Relaxed structures: In2PAs

Shear strain was applied to In2PAs between [001] and [100]. The strain is the decrease of the right angle between them, in hundredths of a radian. Indices refer to the conventional cell of the ordered crystal (P-4m2). On the cubic axes of the simpler crystal in which P and As aren't told apart, [001] is of the type <100> and [100] is of the type <110>. Only the atoms relaxed in the strained cells.

In2PAs (P-4m2), +2.25% shear strain between [001] and [100], relaxed in PBEsol (VASP):
{"group": "Pm", "cell": {"a": 4.232, "b": 4.232, "c": 5.981, "beta": 91.29}, "sites": [["As", "1a", 0.9961, 0, 0.9999], ["In", "1a", 0.5015, 0, 0.2584], ["In", "1b", 0.004, 0.5, 0.7417], ["P", "1b", 0.4985, 0.5, 0.5]]}

In2PAs (P-4m2), +2.25% shear strain between [001] and [100], relaxed in r2SCAN (VASP):
{"group": "Pm", "cell": {"a": 4.246, "b": 4.246, "c": 6.01, "beta": 91.29}, "sites": [["As", "1a", 0.9962, 0, 0.9999], ["In", "1a", 0.5014, 0, 0.258], ["In", "1b", 0.0038, 0.5, 0.7421], ["P", "1b", 0.4986, 0.5, 0.5]]}

In2PAs (P-4m2), +2.25% shear strain between [001] and [100], relaxed in PBE (CP2K):
{"group": "Pm", "cell": {"a": 4.307, "b": 4.307, "c": 6.09, "beta": 91.29}, "sites": [["As", "1a", 0.9965, 0, 0.9999], ["In", "1a", 0.5015, 0, 0.2582], ["In", "1b", 0.0035, 0.5, 0.7419], ["P", "1b", 0.4985, 0.5, 0.4999]]}

In2PAs (P-4m2), +4.5% shear strain between [001] and [100], relaxed in PBEsol (VASP):
{"group": "Pm", "cell": {"a": 4.233, "b": 4.232, "c": 5.982, "beta": 92.58}, "sites": [["As", "1a", 0.9919, 0, 0.9996], ["In", "1a", 0.5027, 0, 0.2586], ["In", "1b", 0.0083, 0.5, 0.7419], ["P", "1b", 0.4972, 0.5, 0.4999]]}

In2PAs (P-4m2), +4.5% shear strain between [001] and [100], relaxed in r2SCAN (VASP):
{"group": "Pm", "cell": {"a": 4.247, "b": 4.246, "c": 6.011, "beta": 92.58}, "sites": [["As", "1a", 0.9927, 0, 0.9997], ["In", "1a", 0.5031, 0, 0.2581], ["In", "1b", 0.0073, 0.5, 0.7423], ["P", "1b", 0.4969, 0.5, 0.4999]]}

In2PAs (P-4m2), +4.5% shear strain between [001] and [100], relaxed in PBE (CP2K):
{"group": "Pm", "cell": {"a": 4.308, "b": 4.307, "c": 6.091, "beta": 92.58}, "sites": [["As", "1a", 0.9926, 0, 0.9996], ["In", "1a", 0.5024, 0, 0.2584], ["In", "1b", 0.0076, 0.5, 0.7421], ["P", "1b", 0.4974, 0.5, 0.4999]]}

In2PAs (P-4m2), +6.75% shear strain between [001] and [100], relaxed in PBEsol (VASP):
{"group": "Pm", "cell": {"a": 4.234, "b": 4.232, "c": 5.984, "beta": 93.87}, "sites": [["As", "1a", 0.9879, 0, 0.9991], ["In", "1a", 0.504, 0, 0.2588], ["In", "1b", 0.0124, 0.5, 0.7422], ["P", "1b", 0.4957, 0.5, 0.4998]]}

In2PAs (P-4m2), +6.75% shear strain between [001] and [100], relaxed in PBE (GPAW):
{"group": "Pm", "cell": {"a": 4.287, "b": 4.285, "c": 6.064, "beta": 93.87}, "sites": [["As", "1a", 0.989, 0, 0.9992], ["In", "1a", 0.5041, 0, 0.2589], ["In", "1b", 0.0112, 0.5, 0.7422], ["P", "1b", 0.4957, 0.5, 0.4998]]}

In2PAs (P-4m2), +6.75% shear strain between [001] and [100], relaxed in r2SCAN (VASP):
{"group": "Pm", "cell": {"a": 4.249, "b": 4.246, "c": 6.013, "beta": 93.87}, "sites": [["As", "1a", 0.9889, 0, 0.9993], ["In", "1a", 0.5043, 0, 0.2584], ["In", "1b", 0.0113, 0.5, 0.7426], ["P", "1b", 0.4955, 0.5, 0.4998]]}
